Relaxed structures: PdNF

In PdNF, one F atom in 12 was replaced by O, S or Cl. All runs used one cell of 36 atoms, in which the atoms and the lattice relaxed.

PdNF (P-1), relaxed in PBEsol:
{"group": "P-1", "cell": {"a": 2.973, "b": 5.232, "c": 5.564, "alpha": 85.93, "beta": 77.41, "gamma": 77.83}, "sites": [["F", "2i", 0.4188, 0.1067, 0.7911], ["N", "2i", 0.0466, 0.4563, 0.4066], ["Pd", "2i", 0.2235, 0.2945, 0.1012]]}

PdNF (P-1), relaxed in r2SCAN (doubtful: it relaxed to a cell whose proportions differ from the given one's by over 8%):
{"group": "P-1", "cell": {"a": 3.209, "b": 5.064, "c": 5.545, "alpha": 84.46, "beta": 76.8, "gamma": 77.13}, "sites": [["F", "2i", 0.4186, 0.1014, 0.7805], ["N", "2i", 0.0387, 0.4571, 0.4072], ["Pd", "2i", 0.2138, 0.291, 0.0971]]}

O substituting for F in PdNF (P-1), 1 in 12, relaxed in PBEsol:
36
Lattice="-3.3869 4.8949 -5.4904 3.9278 -5.2824 -5.4093 -9.0685 0.3259 -0.0745" pbc="T T T"
F -0.498 -0.874 -9.797
F -3.462 -0.8 -9.831
F -6.445 -0.502 -9.839
N -2.216 -2.459 -7.756
N 0.77 -2.469 -7.68
N -5.264 -2.215 -7.679
N -7.423 2.607 -7.741
N -4.428 2.577 -7.743
N -10.489 2.865 -7.748
F -3.308 0.412 -6.598
F -0.439 0.435 -6.532
O -6.654 0.033 -6.416
Pd -2.242 -1.6 -6.095
Pd -4.45 3.415 -6.066
Pd -7.4 3.454 -6.081
Pd -10.455 3.761 -6.104
Pd 0.722 -1.588 -5.995
Pd -5.303 -1.432 -5.963
Pd -0.906 -3.601 -4.955
Pd -4.05 -3.479 -4.987
Pd -6.352 1.311 -4.968
Pd -3.25 1.417 -4.92
Pd -9.375 1.728 -4.94
Pd 1.99 -3.711 -4.84
F -2.336 -0.606 -4.408
F 0.52 -0.599 -4.294
F -5.367 -0.525 -4.2
N -6.188 2.353 -3.361
N -4.077 -2.687 -3.296
N -0.992 -2.745 -3.287
N -3.198 2.31 -3.27
N -9.261 2.596 -3.281
N 1.947 -2.845 -3.189
F -7.917 0.821 -1.286
F -4.766 0.643 -1.198
F -1.866 0.563 -1.117

O substituting for F in PdNF (P-1), 1 in 12, relaxed in r2SCAN:
36
Lattice="-3.6407 4.7591 -5.4163 4.1336 -5.3206 -5.4463 -9.4567 0.4521 -0.1327" pbc="T T T"
F -6.631 -0.447 -9.896
F -0.489 -1.019 -9.758
F -3.575 -0.878 -9.833
N -2.299 -2.491 -7.789
N 0.826 -2.56 -7.693
N -5.55 -2.204 -7.741
N -4.707 2.437 -7.699
N -7.838 2.542 -7.745
N -11.066 2.838 -7.745
F -3.504 0.303 -6.588
O -7.012 0.044 -6.455
F -0.526 0.325 -6.517
Pd -2.32 -1.615 -6.107
Pd -7.769 3.41 -6.069
Pd -10.953 3.79 -6.107
Pd 0.759 -1.668 -5.972
Pd -5.62 -1.419 -5.997
Pd -4.686 3.299 -6.003
Pd -4.258 -3.41 -5.08
Pd -0.946 -3.598 -5.013
Pd -6.7 1.3 -4.976
Pd -9.849 1.76 -4.975
Pd -3.437 1.328 -4.894
Pd 2.04 -3.802 -4.832
F -2.424 -0.643 -4.39
F 0.521 -0.668 -4.269
F -5.673 -0.505 -4.216
N -4.276 -2.616 -3.361
N -1.04 -2.745 -3.308
N -6.498 2.346 -3.338
N -9.739 2.647 -3.298
N 1.99 -2.899 -3.173
N -3.368 2.251 -3.23
F -8.304 0.919 -1.363
F -4.977 0.707 -1.248
F -1.994 0.519 -1.104

S substituting for F in PdNF (P-1), 1 in 12, relaxed in PBEsol:
36
Lattice="-3.4203 5.0012 -5.5696 3.902 -5.3532 -5.4149 -9.046 0.343 -0.1232" pbc="T T T"
F -3.491 -0.824 -9.879
F -6.464 -0.531 -9.884
F -0.495 -0.928 -9.812
N -7.468 2.861 -7.875
N -2.273 -2.492 -7.78
N -5.246 -2.367 -7.791
N -4.429 2.731 -7.806
N -10.488 3.009 -7.841
N 0.683 -2.603 -7.735
S -6.706 0.11 -6.884
F -3.382 0.502 -6.702
F -0.543 0.513 -6.649
Pd -7.429 3.622 -6.171
Pd -10.446 3.853 -6.161
Pd 0.636 -1.673 -6.066
Pd -2.307 -1.61 -6.143
Pd -5.277 -1.501 -6.106
Pd -4.438 3.517 -6.101
Pd -6.368 1.45 -5.118
Pd -9.393 1.754 -5.089
Pd -4.044 -3.51 -4.952
Pd -3.307 1.45 -5.014
Pd -0.89 -3.608 -4.912
Pd 2.013 -3.753 -4.77
F -2.41 -0.554 -4.487
F 0.449 -0.598 -4.411
F -5.384 -0.456 -4.41
N -6.211 2.414 -3.389
N -9.245 2.552 -3.402
N -0.965 -2.708 -3.267
N -4.089 -2.591 -3.332
N -3.246 2.284 -3.336
N 1.964 -2.826 -3.155
F -7.88 0.791 -1.216
F -4.721 0.676 -1.145
F -1.822 0.537 -1.025

S substituting for F in PdNF (P-1), 1 in 12, relaxed in r2SCAN:
36
Lattice="-3.6689 4.8904 -5.5111 4.0715 -5.4134 -5.4484 -9.3629 0.4802 -0.201" pbc="T T T"
F -6.612 -0.498 -9.977
F -3.567 -0.903 -9.914
F -0.458 -1.034 -9.808
N -5.474 -2.354 -7.871
N -7.88 2.827 -7.913
N -11.004 2.999 -7.884
N -2.366 -2.528 -7.814
N -4.708 2.625 -7.787
N 0.7 -2.706 -7.744
S -6.979 0.137 -6.944
F -3.562 0.433 -6.705
F -0.675 0.372 -6.616
Pd -2.399 -1.619 -6.163
Pd -5.524 -1.475 -6.161
Pd -7.762 3.598 -6.188
Pd -10.874 3.893 -6.203
Pd -4.647 3.443 -6.066
Pd 0.643 -1.759 -6.05
Pd -6.661 1.451 -5.149
Pd -9.806 1.794 -5.14
Pd -0.972 -3.628 -4.963
Pd -4.236 -3.462 -5.048
Pd -3.481 1.391 -5.001
Pd 2.023 -3.854 -4.775
F -2.507 -0.583 -4.477
F 0.443 -0.673 -4.389
F -5.623 -0.432 -4.447
N -4.285 -2.517 -3.415
N -6.483 2.422 -3.371
N -9.637 2.623 -3.438
N -1.033 -2.712 -3.293
N -3.41 2.241 -3.301
N 1.98 -2.893 -3.151
F -8.205 0.891 -1.3
F -4.94 0.729 -1.19
F -1.943 0.51 -1.032

Cl substituting for F in PdNF (P-1), 1 in 12, relaxed in PBEsol:
36
Lattice="-3.1441 4.9874 -5.5303 3.7269 -5.2528 -5.3975 -9.0018 -0.0579 -0.0229" pbc="T T T"
F -3.56 -0.792 -9.794
F -6.516 -0.869 -9.74
F -0.53 -0.805 -9.75
N -7.291 2.681 -7.779
N -2.316 -2.526 -7.671
N -10.249 2.55 -7.708
N -4.23 2.645 -7.725
N -5.27 -2.708 -7.64
N 0.639 -2.585 -7.646
Cl -6.166 0.184 -6.918
F -3.076 0.396 -6.64
F -0.183 0.381 -6.614
Pd -7.276 3.485 -6.09
Pd -5.258 -1.796 -5.989
Pd -2.309 -1.652 -6.018
Pd 0.635 -1.696 -5.996
Pd -10.232 3.398 -6.033
Pd -4.233 3.472 -6.043
Pd -9.122 1.314 -4.961
Pd -6.107 1.392 -4.989
Pd -3.123 1.385 -4.954
Pd -1.154 -3.699 -4.861
Pd -4.139 -3.798 -4.838
Pd 1.842 -3.721 -4.827
F -8.382 -0.706 -4.357
F -5.296 -0.722 -4.353
F -2.334 -0.623 -4.345
N -9.063 2.133 -3.281
N -3.119 2.223 -3.277
N -6.084 2.276 -3.297
N -4.164 -2.817 -3.247
N -1.127 -2.807 -3.213
N 1.854 -2.834 -3.178
F -7.861 0.41 -1.106
F -4.879 0.522 -1.131
F -1.865 0.492 -1.1

Cl substituting for F in PdNF (P-1), 1 in 12, relaxed in r2SCAN (doubtful: it relaxed to a cell whose proportions differ from the given one's by over 8%):
36
Lattice="-3.37 4.7861 -5.4599 4.0583 -5.1273 -5.443 -9.7034 -0.0366 0.0257" pbc="T T T"
F -6.932 -0.908 -9.655
F -3.773 -0.791 -9.69
F -0.497 -0.805 -9.686
N -2.435 -2.49 -7.651
N -4.475 2.503 -7.671
N -7.825 2.583 -7.704
N -5.606 -2.686 -7.613
N 0.765 -2.562 -7.641
N -10.983 2.388 -7.624
Cl -6.606 0.163 -6.937
F -0.149 0.227 -6.631
F -3.291 0.303 -6.64
Pd 0.775 -1.687 -5.952
Pd -2.429 -1.62 -5.963
Pd -4.482 3.341 -5.966
Pd -7.797 3.378 -5.981
Pd -5.6 -1.747 -5.949
Pd -10.955 3.241 -5.924
Pd -6.61 1.328 -4.961
Pd 1.973 -3.674 -4.893
Pd -1.28 -3.63 -4.892
Pd -9.829 1.205 -4.899
Pd -3.367 1.303 -4.925
Pd -4.456 -3.708 -4.834
F -5.683 -0.622 -4.299
F -2.486 -0.611 -4.253
F -8.961 -0.708 -4.221
N 1.998 -2.793 -3.209
N -4.508 -2.69 -3.242
N -1.207 -2.722 -3.225
N -9.771 2.049 -3.203
N -6.577 2.213 -3.23
N -3.369 2.153 -3.226
F -2.037 0.443 -1.162
F -5.335 0.479 -1.154
F -8.473 0.353 -1.084
